Relaxed structures: Cu2MoSe4

In a sheet of Cu2MoSe4, one Mo atom in 4 was replaced by V or W. All runs used one cell of 28 atoms, in which the atoms and the in-plane lattice relaxed.

A sheet of Cu2MoSe4, relaxed in r2SCAN (VASP):
28
Lattice="11.0888 0 0 0 11.0888 0 0 0 15.8566" pbc="T T F"
Se 1.346 1.346 6.529
Se 6.89 1.346 6.529
Se 4.199 4.199 6.529
Se 9.743 4.199 6.529
Se 1.346 6.89 6.529
Se 6.89 6.89 6.529
Se 4.199 9.743 6.529
Se 9.743 9.743 6.529
Mo 0 0 7.928
Cu 2.772 0 7.928
Mo 5.544 0 7.928
Cu 8.317 0 7.928
Cu 0 2.772 7.928
Cu 5.544 2.772 7.928
Mo 0 5.544 7.928
Cu 2.772 5.544 7.928
Mo 5.544 5.544 7.928
Cu 8.317 5.544 7.928
Cu 0 8.317 7.928
Cu 5.544 8.317 7.928
Se 4.199 1.346 9.328
Se 9.743 1.346 9.328
Se 1.346 4.199 9.328
Se 6.89 4.199 9.328
Se 4.199 6.89 9.328
Se 9.743 6.89 9.328
Se 1.346 9.743 9.328
Se 6.89 9.743 9.328

A sheet of Cu2MoSe4, relaxed in PBEsol (Quantum ESPRESSO):
28
Lattice="10.9293 0 0 0 10.9293 0 0 0 15.8566" pbc="T T F"
Se 1.341 1.341 6.525
Se 6.805 1.341 6.525
Se 4.124 4.124 6.525
Se 9.589 4.124 6.525
Se 1.341 6.805 6.525
Se 6.805 6.805 6.525
Se 4.124 9.589 6.525
Se 9.589 9.589 6.525
Mo 0 0 7.928
Cu 2.732 0 7.928
Mo 5.465 0 7.928
Cu 8.197 0 7.928
Cu 0 2.732 7.928
Cu 5.465 2.732 7.928
Mo 0 5.465 7.928
Cu 2.732 5.465 7.928
Mo 5.465 5.465 7.928
Cu 8.197 5.465 7.928
Cu 0 8.197 7.928
Cu 5.465 8.197 7.928
Se 4.124 1.341 9.331
Se 9.589 1.341 9.331
Se 1.341 4.124 9.331
Se 6.805 4.124 9.331
Se 4.124 6.805 9.331
Se 9.589 6.805 9.331
Se 1.341 9.589 9.331
Se 6.805 9.589 9.331

A sheet of Cu2MoSe4, relaxed in vdW-DF3-opt1 (Quantum ESPRESSO):
28
Lattice="10.9336 0 0 0 10.9336 0 0 0 15.8566" pbc="T T F"
Se 1.343 1.343 6.513
Se 6.81 1.343 6.513
Se 4.124 4.124 6.513
Se 9.591 4.124 6.513
Se 1.343 6.81 6.513
Se 6.81 6.81 6.513
Se 4.124 9.591 6.513
Se 9.591 9.591 6.513
Mo 0 0 7.928
Cu 2.733 0 7.928
Mo 5.467 0 7.928
Cu 8.2 0 7.928
Cu 0 2.733 7.928
Cu 5.467 2.733 7.928
Mo 0 5.467 7.928
Cu 2.733 5.467 7.928
Mo 5.467 5.467 7.928
Cu 8.2 5.467 7.928
Cu 0 8.2 7.928
Cu 5.467 8.2 7.928
Se 4.124 1.343 9.343
Se 9.591 1.343 9.343
Se 1.343 4.124 9.343
Se 6.81 4.124 9.343
Se 4.124 6.81 9.343
Se 9.591 6.81 9.343
Se 1.343 9.591 9.343
Se 6.81 9.591 9.343

V substituting for Mo in a sheet of Cu2MoSe4, 1 in 4, spin-polarized, relaxed in r2SCAN (VASP):
28
Lattice="11.0698 0 0 0 11.0698 0 0 0 15.8566" pbc="T T F"
Se 1.3 1.3 6.541
Se 6.882 1.338 6.529
Se 4.193 4.193 6.524
Se 9.732 4.187 6.529
Se 1.338 6.882 6.529
Se 6.877 6.877 6.524
Se 4.187 9.732 6.529
Se 9.77 9.77 6.541
V 0 0 7.928
Cu 2.763 0 7.928
Mo 5.535 0 7.928
Cu 8.307 0 7.928
Cu 0 2.763 7.928
Cu 5.535 2.767 7.928
Mo 0 5.535 7.928
Cu 2.767 5.535 7.928
Mo 5.535 5.535 7.928
Cu 8.303 5.535 7.928
Cu 0 8.307 7.928
Cu 5.535 8.303 7.928
Se 4.187 1.338 9.328
Se 9.77 1.3 9.316
Se 1.338 4.187 9.328
Se 6.877 4.193 9.333
Se 4.193 6.877 9.333
Se 9.732 6.882 9.328
Se 6.882 9.732 9.328
Se 1.3 9.77 9.316

V substituting for Mo in a sheet of Cu2MoSe4, 1 in 4, spin-polarized, relaxed in PBEsol (Quantum ESPRESSO):
28
Lattice="10.9018 0 0 0 10.9018 0 0 0 15.8566" pbc="T T F"
Se 1.29 1.29 6.526
Se 6.795 1.331 6.526
Se 4.115 4.115 6.52
Se 9.571 4.107 6.526
Se 1.331 6.795 6.526
Se 6.787 6.787 6.52
Se 4.107 9.571 6.526
Se 9.612 9.612 6.526
V 0 0 7.928
Cu 2.713 0 7.928
Mo 5.451 0 7.928
Cu 8.189 0 7.928
Cu 0 2.713 7.928
Cu 5.451 2.724 7.928
Mo 0 5.451 7.928
Cu 2.724 5.451 7.928
Mo 5.451 5.451 7.928
Cu 8.178 5.451 7.928
Cu 0 8.189 7.928
Cu 5.451 8.178 7.928
Se 4.107 1.331 9.33
Se 9.612 1.29 9.33
Se 1.331 4.107 9.33
Se 6.787 4.115 9.337
Se 4.115 6.787 9.337
Se 9.571 6.795 9.33
Se 1.29 9.612 9.33
Se 6.795 9.571 9.33

W substituting for Mo in a sheet of Cu2MoSe4, 1 in 4, relaxed in r2SCAN (VASP):
28
Lattice="11.0983 0 0 0 11.0983 0 0 0 15.8566" pbc="T T F"
Se 1.344 1.344 6.522
Se 6.895 1.347 6.529
Se 4.203 4.203 6.53
Se 9.752 4.204 6.529
Se 1.347 6.895 6.529
Se 6.895 6.895 6.53
Se 4.204 9.752 6.529
Se 9.754 9.754 6.522
W 0 0 7.928
Cu 2.783 0 7.928
Mo 5.549 0 7.928
Cu 8.316 0 7.928
Cu 0 2.783 7.928
Cu 5.549 2.775 7.928
Mo 0 5.549 7.928
Cu 2.775 5.549 7.928
Mo 5.549 5.549 7.928
Cu 8.323 5.549 7.928
Cu 0 8.316 7.928
Cu 5.549 8.323 7.928
Se 4.204 1.347 9.327
Se 9.754 1.344 9.334
Se 1.347 4.204 9.327
Se 6.895 4.203 9.327
Se 4.203 6.895 9.327
Se 9.752 6.895 9.327
Se 1.344 9.754 9.334
Se 6.895 9.752 9.327

W substituting for Mo in a sheet of Cu2MoSe4, 1 in 4, relaxed in PBEsol (Quantum ESPRESSO):
28
Lattice="10.9397 0 0 0 10.9397 0 0 0 15.8566" pbc="T T F"
Se 1.342 1.342 6.517
Se 6.81 1.341 6.526
Se 4.129 4.129 6.526
Se 9.598 4.129 6.526
Se 1.341 6.81 6.526
Se 6.811 6.811 6.526
Se 4.129 9.598 6.526
Se 9.598 9.598 6.517
W 0 0 7.928
Cu 2.741 0 7.928
Mo 5.47 0 7.928
Cu 8.198 0 7.928
Cu 0 2.741 7.928
Cu 5.47 2.735 7.928
Mo 0 5.47 7.928
Cu 2.735 5.47 7.928
Mo 5.47 5.47 7.928
Cu 8.205 5.47 7.928
Cu 0 8.198 7.928
Cu 5.47 8.205 7.928
Se 4.129 1.341 9.33
Se 9.598 1.342 9.339
Se 1.341 4.129 9.33
Se 6.811 4.129 9.33
Se 4.129 6.811 9.33
Se 9.598 6.81 9.33
Se 1.342 9.598 9.339
Se 6.81 9.598 9.33

W substituting for Mo in a sheet of Cu2MoSe4, 1 in 4, relaxed in vdW-DF3-opt1 (Quantum ESPRESSO):
28
Lattice="10.9415 0 0 0 10.9415 0 0 0 15.8566" pbc="T T F"
Se 1.343 1.343 6.505
Se 6.814 1.344 6.514
Se 4.127 4.127 6.514
Se 9.598 4.128 6.514
Se 1.344 6.814 6.514
Se 6.814 6.814 6.514
Se 4.128 9.598 6.514
Se 9.598 9.598 6.505
W 0 0 7.928
Cu 2.742 0 7.928
Mo 5.471 0 7.928
Cu 8.2 0 7.928
Cu 0 2.742 7.928
Cu 5.471 2.735 7.928
Mo 0 5.471 7.928
Cu 2.735 5.471 7.928
Mo 5.471 5.471 7.928
Cu 8.206 5.471 7.928
Cu 0 8.2 7.928
Cu 5.471 8.206 7.928
Se 4.128 1.344 9.343
Se 1.344 4.128 9.343
Se 6.814 4.127 9.342
Se 4.127 6.814 9.342
Se 9.598 6.814 9.343
Se 6.814 9.598 9.343
Se 9.598 1.343 9.352
Se 1.343 9.598 9.352
